Relaxed structures: TaNi4Ga

Films of TaNi4Ga were cut with (010) or (100) faces. Each has the bulk's composition, and bare surfaces. Indices refer to the conventional cell of the ordered crystal (C2/m). The in-plane lattice was held at the bulk's, and all atoms relaxed.

TaNi4Ga (C2/m), relaxed in PBEsol:
{"group": "C2/m", "cell": {"a": 4.369, "b": 7.774, "c": 4.368, "beta": 104.23}, "sites": [["Ga", "2d", 0, 0.5, 0.5], ["Ni", "4g", 0, 0.3335, 0], ["Ni", "4h", 0, 0.1682, 0.5], ["Ta", "2a", 0, 0, 0]]}

The (010) surface of TaNi4Ga (C2/m), 11.7 Å film, relaxed in r2SCAN:
18
Lattice="4.3708 0.0184 0 -1.0589 4.2405 0 0 0 23.3866" pbc="T T F"
Ni 0 0 6.547
Ni 1.656 2.129 6.562
Ga 2.185 0.009 7.705
Ta -0.529 2.12 7.844
Ni 0 0 9.096
Ni 1.656 2.129 9.134
Ni 2.185 0.009 10.361
Ni -0.529 2.12 10.399
Ta 0 0 11.693
Ga 1.656 2.129 11.693
Ni 2.185 0.009 13.026
Ni -0.529 2.12 12.988
Ni 0 0 14.291
Ni 1.656 2.129 14.253
Ta -0.529 2.12 15.542
Ga 2.185 0.009 15.681
Ni 0 0 16.84
Ni 1.656 2.129 16.825

The (010) surface of TaNi4Ga (C2/m), 11.7 Å film, relaxed in PBEsol:
18
Lattice="4.3679 0.0009 0 -1.0752 4.2346 0 0 0 23.3866" pbc="T T F"
Ni 0 0 6.574
Ni 1.646 2.118 6.589
Ga 2.184 0 7.73
Ta -0.538 2.117 7.86
Ni 0 0 9.113
Ni 1.646 2.118 9.147
Ni 2.184 0 10.369
Ni -0.538 2.117 10.402
Ta 0 0 11.693
Ga 1.646 2.118 11.693
Ni 2.184 0 13.018
Ni -0.538 2.117 12.984
Ni 1.646 2.118 14.239
Ni 0 0 14.273
Ta -0.538 2.117 15.526
Ga 2.184 0 15.656
Ni 0 0 16.812
Ni 1.646 2.118 16.798

The (100) surface of TaNi4Ga (C2/m), 8.5 Å film, relaxed in r2SCAN:
24
Lattice="7.8175 0 0 0 4.3708 0 0 0 19.3522" pbc="T T F"
Ga 0 1.544 6.342
Ta 3.909 3.747 6.481
Ni 1.299 3.799 6.525
Ni 6.518 3.799 6.525
Ni 2.577 1.616 6.662
Ni 5.24 1.616 6.662
Ni 1.291 1.085 8.638
Ni 6.526 1.085 8.638
Ta 0 3.234 8.571
Ni 2.638 3.289 8.603
Ni 5.179 3.289 8.603
Ga 3.909 1.077 8.653
Ga 0 0.602 10.699
Ni 2.618 0.594 10.715
Ni 5.2 0.594 10.715
Ni 1.271 2.76 10.749
Ni 6.547 2.76 10.749
Ta 3.909 2.815 10.781
Ni 1.331 0.063 12.69
Ni 6.486 0.063 12.69
Ni 2.61 2.251 12.827
Ni 5.208 2.251 12.827
Ta 0 2.302 12.871
Ga 3.909 0.135 13.011

The (100) surface of TaNi4Ga (C2/m), 8.5 Å film, relaxed in PBEsol:
24
Lattice="7.7741 0 0 0 4.3679 0 0 0 19.3522" pbc="T T F"
Ga 0 1.584 6.337
Ni 1.294 3.837 6.537
Ta 3.887 3.785 6.483
Ni 6.48 3.837 6.537
Ni 2.564 1.657 6.665
Ni 5.211 1.657 6.665
Ni 1.285 1.092 8.636
Ni 6.489 1.092 8.636
Ta 0 3.24 8.576
Ni 2.621 3.295 8.606
Ni 5.153 3.295 8.606
Ga 3.887 1.082 8.657
Ga 0 0.595 10.695
Ni 2.602 0.586 10.716
Ni 5.172 0.586 10.716
Ni 1.266 2.751 10.746
Ni 6.508 2.751 10.746
Ta 3.887 2.806 10.776
Ni 1.324 0.021 12.687
Ni 6.451 0.021 12.687
Ni 2.593 2.209 12.815
Ni 5.181 2.209 12.815
Ta 0 2.261 12.869
Ga 3.887 0.094 13.016
